YPt2Al (P63/mmc)

The starting structure is a calculated one from the Open Quantum Materials Database.

VASP relaxed the cell in r2SCAN, with PBE PAW potentials (Al, Y_sv, Pt), a 450 eV cutoff, Gaussian smearing of 0.1 eV. A copy was also relaxed with PBEsol (VASP) and the machine-learned potential MACE-MPA-0.

Computing times, on virtual CPUs of a shared Intel Xeon server
Method | k-points | One run
r2SCAN (VASP) | 11×11×5 | 4.3 min on 1 CPU
PBEsol (VASP) | 11×11×5 | 2 min on 1 CPU
MACE-MPA-0 | n/a | under 1 s on 1 CPU
One run is the wall time to compute the 8-atom cell from scratch, at fixed geometry with those k-points, plus any analysis of its bands, orbitals and charges, which differs between methods.

The density of states is a broadened average over interpolated bands, and can be 20% or more from the value at the Fermi level itself.

The crystal is hexagonal (P63/mmc). Its primitive cell in POSCAR format:
YPt2Al
1.0
4.3115 0 0
-2.1558 3.7339 0
0 0 9.2606
Al Y Pt
2 2 4
Direct
0 0 0
0 0 0.5
0.3333 0.6667 0.25
0.6667 0.3333 0.75
0.3333 0.6667 0.5817
0.6667 0.3333 0.4183
0.6667 0.3333 0.0817
0.3333 0.6667 0.9183

At 0 K, PBEsol finds no imaginary vibration at the zone centre.

Property | Method and value
Formation energy (eV/atom) | r2SCAN gives −1.283, PBEsol gives −1.172, MACE-MPA-0 gives −1.196
Volume per atom (Å³) | r2SCAN gives 18.64, PBEsol gives 18.22, MACE-MPA-0 gives 19.13
Bulk modulus (GPa) | PBEsol gives 143, MACE-MPA-0 gives 117
Density of states at E_F (states/eV per atom) | r2SCAN gives 0.50, PBEsol gives 0.50
Shear modulus (GPa) | PBEsol gives 53, MACE-MPA-0 gives 53
Debye temperature from elasticity (K) | PBEsol gives 271, MACE-MPA-0 gives 273
Highest phonon at Γ (cm⁻¹) | PBEsol gives 305, MACE-MPA-0 gives 293

It has no band gap in r2SCAN.